Relaxed structures: Nb2WVO8

In Nb2WVO8, one O atom in 16 (next to 2 Nb and 1 W) was replaced by F or Se. All runs used one cell of 24 atoms, in which the atoms and the lattice relaxed.

F substituting for O (next to 2 Nb and 1 W) in Nb2WVO8 (P2/m), 1 in 16, spin-polarized, relaxed in LDA:
24
Lattice="-4.8051 2.8014 -0.0581 4.8051 2.8014 0.0581 -0.1166 -2.8014 -9.6139" pbc="T T T"
V -0.168 2.801 -9.488
O -1.024 -1.279 -8.669
O -1.024 1.279 -8.669
O 1.273 0 -8.398
O -3.577 0 -8.27
Nb -2.474 1.509 -7.404
Nb 2.331 1.292 -7.346
F -1.435 0 -6.188
O -1.41 2.801 -6.198
O -3.856 1.407 -5.895
O 0.949 1.395 -5.836
W -0.046 2.801 -4.798
W 0.054 0 -4.701
O -1.101 1.386 -3.832
O 3.704 1.416 -3.774
O 1.335 0 -3.398
O 1.285 2.801 -3.402
Nb -2.461 1.351 -2.286
Nb 2.344 1.45 -2.228
O -1.338 2.801 -1.412
O 3.401 2.801 -1.192
O 0.905 1.294 -0.931
O 0.905 4.308 -0.931
V 0.029 2.801 -0.119

Se substituting for O (next to 2 Nb and 1 W) in Nb2WVO8 (P2/m), 1 in 16, spin-polarized, relaxed in LDA:
24
Lattice="-4.8996 2.879 -0.0655 4.8996 2.879 0.0655 -0.1353 -2.879 -9.626" pbc="T T T"
O -1.069 -1.473 -8.749
O -1.069 1.473 -8.749
O -3.563 0 -8.402
O 1.135 0 -8.315
Nb 2.364 1.338 -7.477
Nb -2.536 1.541 -7.542
O -1.452 2.879 -6.246
O 0.822 1.343 -5.863
O -4.077 1.536 -5.929
Se -1.923 0 -5.785
W -0.081 2.879 -4.799
W 0.182 0 -4.668
O -0.959 1.508 -3.709
O 3.94 1.371 -3.643
O 1.406 2.879 -3.448
O 1.469 0 -3.308
Nb -2.457 1.358 -2.304
Nb 2.443 1.521 -2.239
O -1.502 2.879 -1.319
O 3.533 2.879 -1.28
O 0.933 1.451 -0.985
O 0.933 4.307 -0.985
V -4.826 2.879 -0.117
V -0.033 2.879 -0.092
